Magnetic moments of BaCaFe4O7 (Cc)

The starting structure is Materials Project mp-1193438.

Method
VASP relaxed the atoms and the lattice in PBE+U, with PBE PAW potentials (O, Ca_pv, Fe_pv, Ba_sv_GW), a 520 eV cutoff, Gaussian smearing of 0.05 eV, U = 5.3 eV on Fe d and 4×4×2 k-points along the computed cell's own vectors. r2SCAN was run once at that geometry, with no U, from the same starting spins. The spins are collinear and spin–orbit coupling is left out, so no moment has an orbital part. An atom's moment is the part within a sphere round it, so the atoms' moments needn't add up to the cell's. In a test, such moments on V to Ni lay typically 0.2 to 0.4 μB from measured ordered moments. In a test, a search of spin orders like the one below ended with antiparallel spins for three in four known antiferromagnets, and with parallel ones for seven in eight ferromagnets.

Computing times, on virtual CPUs of a shared Intel Xeon server
Method | k-points | Work | Runs | Total CPU time
PBE+U (VASP) | 4×4×2 | 1 cell of 26 atoms, relaxed | 19 | 51 h
r2SCAN (VASP) | 4×4×2 | 1 cell of 26 atoms, fixed geometry | 1 | 4.1 h
A total includes any relaxation, mostly from another method's geometry, and further runs for band edges, spin states, other properties or references, whose cells and meshes can differ.

The PBE+U formation energy is against the pure elements, each relaxed by the same method but with no U on Fe. It includes the fitted corrections of Wang et al. (2021) that the Materials Project uses: −0.687 eV for each O and −2.256 eV for each Fe. In a test on known compounds, such values lay typically 0.05 eV per atom from measured enthalpies, and over 0.18 in one case of ten. It doesn't show whether the crystal is stable against other compounds.

Structure
The crystal is monoclinic, Cc (No. 9), with a = 6.559 Å, b = 10.993 Å, c = 10.482 Å, β = 90.4°. These and the sites are of the conventional cell, and the computed one has 26 atoms.

Element | Site | Position | Spin moment in PBE+U (μB) | Spin moment in r2SCAN (μB)
O | 4a | 0.2298, 0.7297, 0.2290 | 0.13 | 0.10
O | 4a | 0.2723, 0.2517, 0.2591 | 0.00 | 0.00
O | 4a | 0.4640, 0.0103, 0.7725 | −0.20 | −0.28
O | 4a | 0.2158, 0.1072, 0.4960 | −0.13 | −0.11
O | 4a | 0.2166, 0.4676, 0.0078 | 0.00 | 0.02
O | 4a | 0.0883, 0.1709, 0.9850 | 0.18 | 0.25
O | 4a | 0.0071, 0.0035, 0.7577 | 0.00 | 0.00
Ca | 4a | 0.0025, 0.3345, 0.1236 | 0.00 | 0.00
Fe | 4a | 0.4974, 0.5052, 0.0566 | 3.68 | 3.58
Fe | 4a | 0.2446, 0.0883, 0.3192 | −4.15 | −3.88
Fe | 4a | 0.2301, 0.5734, 0.3237 | −3.67 | −3.54
Fe | 4a | 0.0267, 0.1750, 0.8084 | 4.16 | 3.86
Ba | 4a | 0.0048, 0.6670, 0.0035 | 0.00 | 0.00

Results
Property | Method and value
Net spin moment of the 26-atom cell | PBE+U gives 0.00 μB, r2SCAN gives 0.01 μB
Formation energy | PBE+U gives −2.125 eV/atom
Volume | PBE+U gives 14.54 Å³ per atom

In PBE+U the state given has antiparallel spins that cancel, and a gap at the computed k-points. Its spins started with sizes of 5 μB on Fe. The crystal was first relaxed from a start with parallel spins, and two other patterns of signs were then tried at that geometry. The lower lay 79 meV per atom of Fe below the first state, so it was relaxed in its turn and is the one given. The first had parallel spins, with a net moment of 36.00 μB for this cell. An order that wasn't tried may lie lower. The relaxation kept the symmetry of the atoms and their starting spins. Any distortions of under 0.02 Å were then averaged out.